Computed properties of TaNbW2C2N2 (Pmm2)

This crystal was built from TaWCN (Pmm2; itself made from WN by substitution) by making a 1 + 1 superlattice of Ta and Nb (010) planes (on the ordered crystal's own axes).

How was it computed?
r2SCAN: meta-GGA DFT (VASP), gave the structure
PET-OMAD-S: machine-learned potential, relaxed for itself

Computing times, on virtual CPUs of a shared server
Method | k-points | One run
r2SCAN (VASP) | 12×12×4 | not given
r2SCAN (GPAW) | 12×12×4 | 6 min on 8 CPUs
SCAN (GPAW) | 12×12×4 | 5.7 min on 8 CPUs
PET-OMAD-S | n/a | under 1 s on 1 CPU
One run is the wall time to compute the 8-atom cell from scratch, at fixed geometry with those k-points, plus any analysis of its bands, orbitals and charges, which differs between methods.

The density of states is a broadened average over interpolated bands, and can be 20% or more from the value at the Fermi level itself. The formation energy's elemental references include diamond-cubic C.

Where are the atoms?
data_TaNbW2C2N2
_symmetry_space_group_name_H-M 'Pmm2'
_symmetry_Int_Tables_number 25
_cell_length_a 2.859
_cell_length_b 2.936
_cell_length_c 10.161
_cell_angle_alpha 90
_cell_angle_beta 90
_cell_angle_gamma 90
loop_
_atom_site_label
_atom_site_fract_x
_atom_site_fract_y
_atom_site_fract_z
C1 0 0 0.079
C2 0 0.5 0.8317
N1 0 0.5 0.3379
N2 0 0 0.585
Nb1 0.5 0 0.2498
Ta1 0.5 0.5 0.5014
W1 0.5 0.5 0.9975
W2 0.5 0 0.751

What is known of its stability?
At 0 K, PET-OMAD-S finds no imaginary vibration in a supercell of 32 atoms.

What does the calculation predict?
Property | Method and value
Formation energy (eV/atom) | r2SCAN gives −0.755, PET-OMAD-S gives −0.750
Volume per atom (Å³) | r2SCAN gives 10.66, PET-OMAD-S gives 10.50
Bulk modulus (GPa) | PET-OMAD-S gives 337
Density of states within 0.4 eV of E_F (states/eV per atom) | r2SCAN gives 0.12

It has no band gap in r2SCAN, and the states at the Fermi level are mainly W d and Nb d.